Orthorhombic Pb6W2O10Br3Cl from first principles

This crystal was derived from Pb3WO5Cl2 (Cmcm) by replacing 75% of the Cl by Br in an ordered pattern.

VASP relaxed the cell in PBE, with PBE PAW potentials (O, Cl, Br, W_sv, Pb_d), a 520 eV cutoff, Gaussian smearing of 0.02 eV. That geometry also served for the hybrid HSE06 (VASP). A copy was also relaxed with the machine-learned potential PET-MAD-S 1.6.

Computing times, on virtual CPUs of a shared server
Method | k-points | One run
PBE (VASP) | 4×4×2 | 4.3 min on 6 CPUs
HSE06 (VASP) | 2×2×1 | 12 min on 2 CPUs
PET-MAD-S 1.6 | n/a | under 1 s on 1 CPU
One run is the wall time to compute the 22-atom cell from scratch, at fixed geometry with those k-points, plus any analysis of its bands, orbitals and charges, which differs between methods.

Spin-orbit coupling is left out of the properties listed below, though the crystal holds Pb and W. The formation energy's elemental references include the Br2 molecule. In PBE, the conduction edge lies off the points of symmetry and was only roughly located, which at times puts the electron mass 10% or more off.

Orthorhombic, Amm2 (No. 38), with a = 11.346 Å, b = 5.732 Å, c = 13.574 Å
O 2a (0, 0, 0.8919), 8f (0.1177, 0.269, 0.2296), 8f (0.3821, 0.230, 0.2700), 2b (1/2, 0, 0.1070)
Br 2b (1/2, 0, 0.4845), 4c (0.2495, 0, 0.9997)
Cl 2a (0, 0, 0.5265)
W 2b (1/2, 0, 0.2347), 2a (0, 0, 0.7641)
Pb 2a (0, 0, 0.1006), 4c (0.2174, 0, 0.3429), 4c (0.2805, 0, 0.6561), 2b (1/2, 0, 0.8947)

Property | Method and value
Band gap (eV) | PBE gives 2.49, HSE06 gives 3.39
Formation energy (eV/atom) | PBE gives −1.579
Volume per atom (Å³) | PBE gives 20.06, PET-MAD-S 1.6 gives 19.41
Harmonic-mean electron mass (m_e) | PBE gives 1.612
Harmonic-mean hole mass (m_e) | PBE gives 0.97

In PBE the gap is indirect; the valence edge is mainly Br p, Pb s and O p.

At 0 K, PET-MAD-S 1.6 finds a vibration that is very soft or unstable.